Relaxed structures: SrCa4Bi2O2

In SrCa4Bi2O2, every Sr atom was replaced by Ba or Pb. Each began in the structure of SrCa4Bi2O2, and the atoms and the lattice relaxed within its symmetry.

SrCa4Bi2O2 (Pmm2), relaxed in LAK (VASP):
{"group": "Pmm2", "cell": {"a": 4.84, "b": 4.948, "c": 9.742}, "sites": [["Bi", "1d", 0.5, 0.5, 0.004], ["Bi", "1d", 0.5, 0.5, 0.4925], ["Ca", "1a", 0, 0, 0.0031], ["Ca", "1b", 0, 0.5, 0.2705], ["Ca", "1c", 0.5, 0, 0.2776], ["Ca", "1c", 0.5, 0, 0.7238], ["O", "1a", 0, 0, 0.2361], ["O", "1a", 0, 0, 0.7683], ["Sr", "1b", 0, 0.5, 0.7241]]}

SrCa4Bi2O2 (Pmm2), relaxed in AM05 (SIESTA):
{"group": "Pmm2", "cell": {"a": 4.756, "b": 4.897, "c": 9.558}, "sites": [["Bi", "1d", 0.5, 0.5, 0.0038], ["Bi", "1d", 0.5, 0.5, 0.4932], ["Ca", "1a", 0, 0, 0.0028], ["Ca", "1b", 0, 0.5, 0.2691], ["Ca", "1c", 0.5, 0, 0.2795], ["Ca", "1c", 0.5, 0, 0.7224], ["O", "1a", 0, 0, 0.237], ["O", "1a", 0, 0, 0.7669], ["Sr", "1b", 0, 0.5, 0.7253]]}

BaCa4Bi2O2 (Pmm2), relaxed in PBEsol (VASP):
{"group": "Pmm2", "cell": {"a": 4.807, "b": 4.974, "c": 9.678}, "sites": [["Ba", "1b", 0, 0.5, 0.7202], ["Bi", "1d", 0.5, 0.5, 0.0073], ["Bi", "1d", 0.5, 0.5, 0.4847], ["Ca", "1a", 0, 0, 0.0064], ["Ca", "1b", 0, 0.5, 0.2646], ["Ca", "1c", 0.5, 0, 0.2797], ["Ca", "1c", 0.5, 0, 0.728], ["O", "1a", 0, 0, 0.2359], ["O", "1a", 0, 0, 0.7732]]}

Ca4PbBi2O2 (Pmm2), relaxed in PBEsol (VASP):
{"group": "Pmm2", "cell": {"a": 4.622, "b": 4.941, "c": 9.618}, "sites": [["Bi", "1d", 0.5, 0.5, 0.0118], ["Bi", "1d", 0.5, 0.5, 0.4972], ["Ca", "1a", 0, 0, 0.0003], ["Ca", "1b", 0, 0.5, 0.2629], ["Ca", "1c", 0.5, 0, 0.2792], ["Ca", "1c", 0.5, 0, 0.7202], ["O", "1a", 0, 0, 0.2373], ["O", "1a", 0, 0, 0.7669], ["Pb", "1b", 0, 0.5, 0.7243]]}

Ca4PbBi2O2 (Pmm2), relaxed in LAK (VASP):
{"group": "Pmm2", "cell": {"a": 4.721, "b": 5.006, "c": 9.888}, "sites": [["Bi", "1d", 0.5, 0.5, 0.0148], ["Bi", "1d", 0.5, 0.5, 0.496], ["Ca", "1a", 0, 0, 0.001], ["Ca", "1b", 0, 0.5, 0.2612], ["Ca", "1c", 0.5, 0, 0.2773], ["Ca", "1c", 0.5, 0, 0.7245], ["O", "1a", 0, 0, 0.2359], ["O", "1a", 0, 0, 0.7701], ["Pb", "1b", 0, 0.5, 0.719]]}

Ca4PbBi2O2 (Pmm2), relaxed in AM05 (SIESTA):
{"group": "Pmm2", "cell": {"a": 4.638, "b": 4.955, "c": 9.654}, "sites": [["Bi", "1d", 0.5, 0.5, 0.0121], ["Bi", "1d", 0.5, 0.5, 0.4966], ["Ca", "1a", 0, 0, 0.0006], ["Ca", "1b", 0, 0.5, 0.262], ["Ca", "1c", 0.5, 0, 0.279], ["Ca", "1c", 0.5, 0, 0.7223], ["O", "1a", 0, 0, 0.2368], ["O", "1a", 0, 0, 0.768], ["Pb", "1b", 0, 0.5, 0.7225]]}
